Relaxed structures: MgCdGa4O8

One point defect at a time was put into MgCdGa4O8: O vacancy (next to 1 Cd and 3 Ga); O vacancy (next to 3 Ga and 1 Mg); Cd-on-Ga antisite. The perfect cell has 28 atoms. Its lattice was held, and the atoms relaxed.

A neutral O vacancy (next to 1 Cd and 3 Ga) in MgCdGa4O8 (F-43m), 28-atom cell, relaxed in PBEsol (VASP):
27
Lattice="4.2554 0 4.2554 4.2554 0 -4.2554 0 8.5109 0" pbc="T T T"
Mg 4.248 4.244 -4.248
O 3.358 7.586 -3.358
O 5.208 0.967 -3.295
Ga 3.205 1.057 -3.205
O 3.085 3.074 -3.085
Cd 2.136 6.347 -2.136
Cd 6.039 2.469 -1.784
O 3.08 1.14 -1.175
O 1.166 3.098 -1.166
O 5.429 7.323 -1.174
Ga 3.158 3.125 -1.05
Ga 5.382 5.324 -1.127
O 7.55 0.967 -0.953
Ga 1.04 1.079 -1.04
O 3.419 5.085 -0.966
O 0.928 7.61 -0.928
Mg 4.258 0.009 -0.002
O 5.222 5.085 0.836
O 3.34 3.276 0.915
Ga 3.219 5.29 1.037
Ga 5.306 3.125 1.097
O 1.202 5.423 1.116
O 3.12 7.316 1.135
Ga 1.097 7.487 1.059
O 5.43 1.14 1.175
O 3.139 5.423 3.054
Ga 3.196 7.487 3.158

A neutral O vacancy (next to 3 Ga and 1 Mg) in MgCdGa4O8 (F-43m), 28-atom cell, relaxed in PBEsol (VASP):
27
Lattice="4.2554 0 4.2554 4.2554 0 -4.2554 0 8.5109 0" pbc="T T T"
O 3.345 7.595 -3.333
Ga 3.191 1.068 -3.183
O 3.094 3.096 -3.091
O 3.092 1.168 -1.163
O 1.165 3.096 -1.161
O 5.434 7.358 -1.154
Ga 1.072 1.068 -1.064
Ga 3.187 3.185 -1.068
Ga 5.321 5.325 -1.1
O 5.166 3.334 -0.917
O 3.326 5.161 -0.929
O 0.922 7.595 -0.911
Mg 4.259 0.013 0.003
Mg 0 4.243 0
O 0.917 0.899 0.917
O 3.339 3.334 0.91
O 5.14 5.171 0.885
Ga 5.321 3.193 1.065
Ga 3.156 5.325 1.066
Ga 1.077 7.433 1.077
O 5.425 1.171 1.17
O 3.101 7.358 1.178
Cd 2.128 2.121 2.128
Cd 6.362 6.368 2.107
O 3.11 5.431 3.11
Ga 3.198 7.448 3.198
O 3.35 0.919 3.35

A neutral Cd-on-Ga antisite in MgCdGa4O8 (F-43m), 28-atom cell, spin-polarized, relaxed in PBEsol (VASP):
28
Lattice="4.2554 0 4.2554 4.2554 0 -4.2554 0 8.5109 0" pbc="T T T"
Cd 2.155 6.352 -2.1
O 3.08 1.16 -1.175
Ga 3.193 3.177 -1.062
Ga 5.365 5.285 -1.027
O 5.451 7.286 -1.004
O 5.167 3.321 -0.89
O 3.366 5.161 -0.89
Mg 4.267 0.019 0.011
Mg 0.022 4.213 0.022
O 0.821 1.105 0.821
O 3.366 3.321 0.912
O 5.199 5.138 0.943
O 7.425 7.67 0.866
Ga 7.39 1.116 1.029
O 5.396 1.215 1.141
Ga 5.33 3.196 1.075
Ga 3.229 5.285 1.11
Cd 1.064 7.431 1.064
O 7.333 3.112 1.175
O 1.24 5.21 1.24
O 3.252 7.286 1.195
Cd 2.095 2.158 2.095
Ga 5.284 1.116 3.134
O 5.43 3.112 3.078
O 3.138 5.405 3.138
Ga 3.173 7.446 3.173
O 5.121 7.67 3.17
O 3.29 0.933 3.29
